Crystal record: VNbRh6 (P4/mmm)

This crystal was built from VWRh6 (P4/mmm) by replacing W by Nb.

The geometry is from r2SCAN (our DFT code, 500 eV cutoff) under symmetry constraints. Values from the hybrid HSE06 (our DFT code) and PBEsol (our DFT code) follow a separate relaxation.

Computing times, on virtual CPUs of a shared AMD EPYC server
Method | k-points | One run
r2SCAN (our DFT code) | 7×7×9 | 53 s on 1 CPU
PBEsol (our DFT code) | 7×7×9 | 32 s on 1 CPU
SCAN+rVV10 (VASP) | 7×7×9 | not given
r2SCAN+SOC (our DFT code) | 7×7×9 | 70 s on 2 CPUs
HSE06 (our DFT code) | 6×6×7 | 62 s on 4 CPUs
HSEsol (our DFT code) | 6×6×7 | 61 s on 4 CPUs
One run is the wall time to compute the 8-atom cell from scratch, at fixed geometry with those k-points, plus any analysis of its bands, orbitals and charges, which differs between methods.

The resistivity is only the part that phonons cause in a perfect, ordered crystal, by the Boltzmann equation with harmonic phonons and no thermal expansion. In tests, half of 74 compounds measured 1.1 to 2 times r2SCAN's value, or 1.2 to 2.1 times PBEsol's, in part from their defects. A quarter measured more, carbides often several times as much, and a few about a third less than was computed. The mean over directions is the inverse of the mean conductivity, and is near a polycrystal's value. HSE06 tends to make a metal's bands too wide and its moments too large, so a GGA is often nearer to measurement. The density of states is a broadened average over interpolated bands, and can be 20% or more from the value at the Fermi level itself.

The crystal is tetragonal (P4/mmm). Its primitive cell in fractional coordinates:
a, b, c = 5.41, 5.41, 3.815 Å; α, β, γ = 90°, 90°, 90°
V 0 0 0
Rh 0 0.5 0
Rh 0.5 0 0
Rh 0.245 0.245 0.5
Rh 0.755 0.755 0.5
Rh 0.755 0.245 0.5
Rh 0.245 0.755 0.5
Nb 0.5 0.5 0

Property | r2SCAN | HSE06 | PBEsol
Formation energy (eV/atom) | −0.487 | −0.595 | −0.464
Volume per atom (Å³) | 13.96 | 13.73 | 13.74
Resistivity from phonons at 300 K (mean over directions), in μΩ cm | 10.4 | n/a | 9.9
Bulk modulus (GPa) | n/a | n/a | 285
Density of states at E_F (states/eV per atom) | 0.51 | 0.36 | 0.54
Shear modulus (GPa) | n/a | n/a | 169

It has no band gap in r2SCAN, and the states at the Fermi level are mainly Rh d. It has none in HSE06 or HSEsol either.

At 0 K, r2SCAN finds no imaginary vibration in a supercell of 128 atoms.